Cubic Ba2UMnS6 from first principles

Ba2UMnS6 was derived from Ba2UMnO6 (Fm-3m) by replacing O by S.

Our DFT code relaxed the cell in PBEsol, with our DFT code's soft PAW datasets, plane waves to 420 eV, Gaussian smearing of 0.02 eV. That geometry also served for the hybrid HSE06 (VASP).

Computing times, on virtual CPUs of a shared AMD EPYC server
Method | k-points | One run
PBEsol (our DFT code) | 5×5×5 | 25 s on 1 CPU
r2SCAN (VASP) | 5×5×5 | not given
r2SCANh (VASP) | 3×3×3 | not given
HSE06 (VASP) | 3×3×3 | not given
One run is the wall time to compute the 10-atom cell from scratch, at fixed geometry with those k-points, plus any analysis of its bands, orbitals and charges, which differs between methods. Semilocal runs correct the energies, forces and stresses of r2SCANh (VASP) and HSE06 (VASP) for a coarse k-mesh, and a single run's time leaves them out.

A machine-learned potential finds that this structure, once disturbed, distorts and gains at least 18 meV per atom. The formation energy's elemental references include antiferromagnetic fcc Mn and the S8 molecule. In compounds of U, Np and Pu the orbital moment opposes the spin and is usually the larger, so a spin moment doesn't compare with a measured moment. Spin-orbit coupling is strong in a 5f shell, and a method leaves it out unless its name or settings say otherwise. Spin-orbit coupling splits 5f bands by about 1 eV, so the gaps, masses and densities of states of a method without it are rough. PBEsol: Without a Hubbard U, the 5f levels lie too near the Fermi level, and PBEsol's volumes for magnetic 5f compounds are typically 4 to 5% below the measured ones. HSE06: A partly filled 5f shell can settle in one of several states, which need not be the lowest, nor the same in every cell. The HSE06 k-mesh is coarse, which can put its gap about 0.1 eV off. Bulk Ba2UMnS6 was computed with parallel spins. At its relaxed geometry under PBEsol, one antiparallel start ends within 15 meV per magnetic atom, so the true order is left open.

Method | Band gap (eV) | Formation energy (eV/atom) | Spin moment per atom (μB) | Volume per atom (Å³)
PBEsol | 0.13 | −1.510 | 0.50 | 23.76
HSE06 | 1.32 | n/a | 0.50 | n/a

The PBEsol gap is so narrow that the bands may be crossed or inverted.

At 0 K, PBEsol finds it unstable, with imaginary vibration at the zone centre (down to 87i cm⁻¹).

The crystal is cubic (Fm-3m). Its primitive cell in extended XYZ format, in Å:
10
Lattice="0 4.9163 4.9163 4.9163 0 4.9163 4.9163 4.9163 0" pbc="T T T"
S 4.916 4.916 7.316
S 4.916 7.316 4.916
S 4.916 2.517 4.916
S 2.517 4.916 4.916
S 4.916 4.916 2.517
S 7.316 4.916 4.916
Mn 4.916 4.916 4.916
Ba 7.374 7.374 7.374
Ba 2.458 2.458 2.458
U 0 0 0